Computed properties of PbCdS2O6 (Pm)

This crystal was built from PbCdSe2O6 (Pm; itself made from PbSO3 by substitution) by replacing Se by S.

How was it computed?
VASP relaxed the cell in PBEsol, with PBE PAW potentials (O, S, Cd, Pb_d), a 520 eV cutoff, Gaussian smearing of 0.02 eV. That geometry also served for the hybrid PBE0@PBE (GPAW).

Computing times, on virtual CPUs of a shared server
Method | k-points | One run
PBEsol (VASP) | 7×5×4 | not given
PBE0@PBE (GPAW) | 4×3×3 | 3.1 min on 4 CPUs
One run is the wall time to compute the 10-atom cell from scratch, at fixed geometry with those k-points, plus any analysis of its bands, orbitals and charges, which differs between methods.

A machine-learned potential finds that this structure, once disturbed, distorts and gains at least 19 meV per atom. The PBE0@PBE k-mesh misses a band edge, which was reached by a step of 0.11 eV along the PBEsol bands. Spin-orbit coupling is left out of the properties listed below, though the crystal holds Pb. The formation energy's elemental references include the S8 molecule.

Where are the atoms?
data_PbCdS2O6
_symmetry_space_group_name_H-M 'Pm'
_symmetry_Int_Tables_number 6
_cell_length_a 4.363
_cell_length_b 5.235
_cell_length_c 6.21
_cell_angle_alpha 90
_cell_angle_beta 108.42
_cell_angle_gamma 90
loop_
_atom_site_label
_atom_site_fract_x
_atom_site_fract_y
_atom_site_fract_z
O1 0.1799 0.2258 0.3394
O2 0.8096 0.2647 0.6789
O3 0.6945 0 0.1044
O4 0.2956 0.5 0.8658
S1 0.9323 0.5 0.8342
S2 0.0688 0 0.1709
Cd1 0.3806 0 0.706
Pb1 0.6491 0.5 0.2822

What is known of its stability?
At 0 K, the machine-learned potential MACE-MPA-0 finds it unstable, with imaginary vibration at the zone centre (down to 76i cm⁻¹).

What does the calculation predict?
Band gap (eV): PBEsol gives 2.52, PBE0@PBE gives 4.63
Formation energy (eV/atom): PBEsol gives −1.302
Volume per atom (Å³): PBEsol gives 13.46
Harmonic-mean electron mass (m_e): PBEsol gives 1.091

In PBEsol the gap is indirect. The machine-learned potential MACE-MPA-0 disagrees on the volume per atom, giving 14.78 Å³.